Crystal record: SnGe4Pb (I-4m2)

This crystal was built from SnGe4Si (I-4m2; itself made from Ge by substitution) by replacing Si by Pb.

How was it computed?
r2SCAN: meta-GGA DFT (VASP), gave the structure
PET-OMAD-S: machine-learned potential, relaxed for itself

Computing times, on virtual CPUs of a shared server
Method | k-points | One run
r2SCAN (VASP) | 9×9×9 | 5.1 min on 4 CPUs
LAK (VASP) | 9×9×9 | 12 min on 2 CPUs
PET-OMAD-S | n/a | under 1 s on 1 CPU
One run is the wall time to compute the 6-atom cell from scratch, at fixed geometry with those k-points, plus any analysis of its bands, orbitals and charges, which differs between methods.

The density of states is a broadened average over interpolated bands, and can be 20% or more from the value at the Fermi level itself.

Where are the atoms?
data_SnGe4Pb
_symmetry_space_group_name_H-M 'I-4m2'
_symmetry_Int_Tables_number 119
_cell_length_a 4.262
_cell_length_b 4.262
_cell_length_c 18.327
_cell_angle_alpha 90
_cell_angle_beta 90
_cell_angle_gamma 90
loop_
_atom_site_label
_atom_site_fract_x
_atom_site_fract_y
_atom_site_fract_z
Pb1 0 0 0.5
Ge1 0 0 0.1645
Ge2 0.5 0 0.0907
Sn1 0 0.5 0.25

What does the calculation predict?
Formation energy (eV/atom): r2SCAN gives 0.131, PET-OMAD-S gives 0.133
Volume per atom (Å³): r2SCAN gives 27.74, PET-OMAD-S gives 27.59
Bulk modulus (GPa): PET-OMAD-S gives 49
Density of states at E_F (states/eV per atom): r2SCAN gives 0.09

It has no band gap in r2SCAN.

What is known of its stability?
At 0 K, PET-OMAD-S finds no imaginary vibration in a supercell of 24 atoms. In r2SCAN it is unstable against its elements.